Relaxed structures: VNi8

In VNi8, every Ni atom was replaced by Cu or Ru. Each began in the structure of VNi8, and the atoms and the lattice relaxed within its symmetry.

VNi8 (I4/mmm), spin-polarized, relaxed in PBEsol:
{"group": "I4/mmm", "cell": {"a": 7.375, "c": 3.476}, "sites": [["Ni", "8h", 0.1655, 0.1655, 0.5], ["Ni", "8i", 0, 0.3324, 0], ["V", "2a", 0, 0, 0]]}

VRu8 (I4/mmm), relaxed in PBEsol:
{"group": "I4/mmm", "cell": {"a": 8.002, "c": 3.754}, "sites": [["Ru", "8h", 0.1677, 0.1677, 0.5], ["Ru", "8i", 0, 0.333, 0], ["V", "2a", 0, 0, 0]]}

VRu8 (I4/mmm), held on the lattice of VNi8, relaxed in r2SCAN:
{"group": "I4/mmm", "cell": {"a": 7.413, "c": 3.484}, "sites": [["Ru", "8h", 0.1657, 0.1657, 0.5], ["Ru", "8i", 0, 0.3319, 0], ["V", "2a", 0, 0, 0]]}

VRu8 (I4/mmm), held on the lattice of VNi8, relaxed in PBEsol:
{"group": "I4/mmm", "cell": {"a": 7.375, "c": 3.477}, "sites": [["Ru", "8h", 0.1656, 0.1656, 0.5], ["Ru", "8i", 0, 0.3318, 0], ["V", "2a", 0, 0, 0]]}
